Relaxed structures: PrO

In PrO, one Pr atom in 16 was replaced by La, Gd or Lu. All runs used one cell of 32 atoms, in which the atoms and the lattice relaxed.

PrO (Fm-3m), spin-polarized, relaxed in PBEsol:
{"group": "Fm-3m", "cell": {"a": 4.911}, "sites": [["O", "4b", 0, 0, 0.5], ["Pr", "4a", 0, 0, 0]]}

PrO (Fm-3m), spin-polarized, relaxed in r2SCAN:
{"group": "Fm-3m", "cell": {"a": 5.066}, "sites": [["O", "4b", 0, 0, 0.5], ["Pr", "4a", 0, 0, 0]]}

La substituting for Pr in PrO (Fm-3m), 1 in 16, spin-polarized, relaxed in PBEsol:
{"group": "Im-3m", "cell": {"a": 9.847}, "sites": [["La", "2a", 0, 0, 0], ["O", "8c", 0.25, 0.25, 0.25], ["O", "12d", 0, 0.25, 0.5], ["O", "12e", 0, 0, 0.2549], ["Pr", "6b", 0, 0, 0.5], ["Pr", "24h", 0, 0.2505, 0.2505]]}
